Relaxed structures: BaPd2PAs

The amount of S in BaPd2PAs was varied, by putting it in place of one P atom in cells of 40 and 20 atoms. In each cell the atoms and the lattice relaxed.

S substituting for P in BaPd2PAs (P4/mmm), 12.5% S, relaxed in PBEsol (VASP):
{"group": "I4mm", "cell": {"a": 8.529, "c": 22.718}, "sites": [["As", "2a", 0, 0, 0.1896], ["As", "2a", 0, 0, 0.3123], ["As", "2a", 0, 0, 0.6925], ["As", "2a", 0, 0, 0.8106], ["As", "4b", 0, 0.5, 0.1913], ["As", "4b", 0, 0.5, 0.3108], ["Ba", "8c", 0.2484, 0.2484, 0.8764], ["Ba", "8c", 0.2492, 0.2492, 0.6228], ["P", "2a", 0, 0, 0.0534], ["P", "2a", 0, 0, 0.4402], ["P", "2a", 0, 0, 0.9475], ["P", "4b", 0, 0.5, 0.0522], ["P", "4b", 0, 0.5, 0.4484], ["Pd", "8d", 0, 0.2473, 0.4968], ["Pd", "8d", 0, 0.2487, 0.2508], ["Pd", "8d", 0, 0.2502, 0], ["Pd", "8d", 0, 0.2508, 0.7508], ["S", "2a", 0, 0, 0.5578]]}

S substituting for P in BaPd2PAs (P4/mmm), 25% S, relaxed in PBEsol (VASP) (doubtful):
20
Lattice="-4.2368 4.2368 0 -4.2368 -4.2368 0 4.2368 0 11.5171" pbc="T T T"
Pd -4.225 -2.118 0.023
Pd -6.355 0.012 0.023
Pd -2.118 -0.012 0.023
Pd -4.248 2.118 0.023
As -2.118 -2.118 1.424
As -2.118 2.118 1.393
Ba -4.237 0 2.914
Ba 0 0 2.914
P -2.118 -2.118 4.411
P -2.118 2.118 4.605
Pd -2.118 -4.215 5.707
Pd -4.215 -2.118 5.707
Pd -0.022 -2.118 5.707
Pd -2.118 -0.022 5.707
P -2.118 2.118 6.948
S -2.118 -2.118 7.111
Ba -4.237 0 8.571
Ba 0 0 8.571
As -2.118 2.118 10.142
As -2.118 -2.118 10.209
